Relaxed structures: HfO2

A uniaxial stress strained HfO2 along [100]. Positive strain is tensile. The atoms and the rest of the lattice relaxed, so that the only stress is the imposed one.

HfO2 (Pca21), -1% uniaxial strain along [100], relaxed in PBE (VASP):
{"group": "Pca2_1", "cell": {"a": 5.215, "b": 5.063, "c": 5.088}, "sites": [["Hf", "4a", 0.0325, 0.2666, 0.2405], ["O", "4a", 0.1342, 0.0688, 0.8829], ["O", "4a", 0.2326, 0.5382, 0.4896]]}

HfO2 (Pca21), +2% uniaxial strain along [100], other dimensions held, relaxed in PBE (VASP):
{"group": "Pca2_1", "cell": {"a": 5.373, "b": 5.048, "c": 5.079}, "sites": [["Hf", "4a", 0.0343, 0.2654, 0.2368], ["O", "4a", 0.1366, 0.0633, 0.8851], ["O", "4a", 0.2213, 0.5328, 0.4911]]}
